Relaxed structures: Ti4CoPt3Si4

One point defect at a time was put into Ti4CoPt3Si4: Ti vacancy (next to 1 Co, 5 Pt, 5 Si and 4 Ti); Ti-on-Pt antisite (site 3 of 3). The perfect cell has 24 atoms. Its lattice was held, and the atoms relaxed.

A neutral Ti vacancy (next to 1 Co, 5 Pt, 5 Si and 4 Ti) in Ti4CoPt3Si4 (Pm), 24-atom cell, relaxed in r2SCAN:
23
Lattice="-6.2914 3.7497 -0.017 6.2914 3.7497 0.017 -0.0196 3.7497 -7.253" pbc="T T T"
Pt -0.998 5.625 -6.785
Pt -0.982 9.374 -6.749
Si 1.473 5.625 -6.258
Si 1.493 9.374 -6.207
Ti -3.02 7.523 -5.949
Ti 3.272 7.475 -5.932
Ti 0.171 3.803 -4.877
Ti 0.171 7.446 -4.877
Si -1.734 5.625 -4.539
Si 4.551 5.625 -4.437
Co -4.093 5.625 -4.071
Co 2.25 5.625 -4.085
Pt -2.262 3.77 -3.191
Pt -2.262 7.479 -3.191
Si 1.621 3.7 -2.805
Si 1.621 7.549 -2.805
Ti -0.126 5.625 -2.41
Ti -3.335 5.625 -1.284
Ti 2.96 5.625 -1.319
Si -1.425 3.727 -0.964
Si 4.866 3.772 -0.947
Pt -5.298 3.709 -0.489
Pt 0.994 3.791 -0.472

A neutral Ti vacancy (next to 1 Co, 5 Pt, 5 Si and 4 Ti) in Ti4CoPt3Si4 (Pm), 24-atom cell, relaxed in PBEsol:
23
Lattice="-6.2472 3.7364 -0.0172 6.2472 3.7364 0.0172 -0.0198 3.7364 -7.2323" pbc="T T T"
Pt -0.987 5.605 -6.775
Pt -0.974 9.341 -6.746
Si 1.472 5.605 -6.23
Si 1.497 9.341 -6.191
Ti 3.261 7.44 -5.916
Ti -2.986 7.505 -5.933
Ti 0.167 3.782 -4.872
Ti 0.167 7.427 -4.872
Si -1.718 5.605 -4.535
Si 4.543 5.605 -4.421
Co -4.069 5.605 -4.056
Co 2.226 5.605 -4.054
Pt -2.25 3.759 -3.186
Pt -2.25 7.45 -3.186
Si 1.593 3.682 -2.791
Si 1.593 7.527 -2.791
Ti -0.135 5.605 -2.394
Ti -3.311 5.605 -1.277
Ti 2.932 5.605 -1.32
Si -1.422 3.71 -0.968
Si 4.825 3.763 -0.95
Pt -5.26 3.698 -0.477
Pt 0.988 3.775 -0.459

A neutral Ti-on-Pt antisite (site 3 of 3) in Ti4CoPt3Si4 (Pm), 24-atom cell, relaxed in r2SCAN:
24
Lattice="-6.2914 3.7497 -0.017 6.2914 3.7497 0.017 -0.0196 3.7497 -7.253" pbc="T T T"
Pt -0.979 5.625 -6.772
Ti -0.908 9.374 -6.843
Si 1.485 5.625 -6.236
Si 1.567 9.374 -6.176
Ti 3.289 7.446 -5.922
Ti -3.002 7.553 -5.939
Ti 0.158 3.681 -4.875
Ti 0.158 7.568 -4.875
Si -1.736 5.625 -4.537
Si 4.552 5.625 -4.527
Co -4.03 5.625 -4.028
Co 2.171 5.625 -4.014
Pt -2.256 3.741 -3.198
Pt -2.256 7.508 -3.198
Si 1.653 3.733 -2.814
Si 1.653 7.516 -2.814
Ti -0.117 1.875 -2.382
Ti -0.18 5.625 -2.444
Ti -3.235 5.625 -1.284
Ti 2.864 5.625 -1.301
Si -1.508 3.7 -0.966
Si 4.783 3.799 -0.949
Pt -5.327 3.731 -0.481
Pt 0.965 3.768 -0.464

A neutral Ti-on-Pt antisite (site 3 of 3) in Ti4CoPt3Si4 (Pm), 24-atom cell, relaxed in PBEsol:
24
Lattice="-6.2472 3.7364 -0.0172 6.2472 3.7364 0.0172 -0.0198 3.7364 -7.2323" pbc="T T T"
Pt -0.972 5.605 -6.762
Ti -0.9 9.341 -6.823
Si 1.481 5.605 -6.213
Si 1.567 9.341 -6.16
Ti 3.274 7.418 -5.906
Ti -2.973 7.527 -5.924
Ti 0.161 3.669 -4.866
Ti 0.161 7.54 -4.866
Si -1.721 5.605 -4.531
Si 4.524 5.605 -4.518
Co -4.009 5.605 -4.012
Co 2.151 5.605 -4.001
Pt -2.238 3.729 -3.195
Pt -2.238 7.48 -3.195
Si 1.632 3.721 -2.8
Si 1.632 7.488 -2.8
Ti -0.128 1.868 -2.366
Ti -0.184 5.605 -2.431
Ti -3.22 5.605 -1.282
Ti 2.849 5.605 -1.304
Si -1.502 3.695 -0.964
Si 4.745 3.778 -0.946
Pt -5.288 3.718 -0.47
Pt 0.959 3.754 -0.453
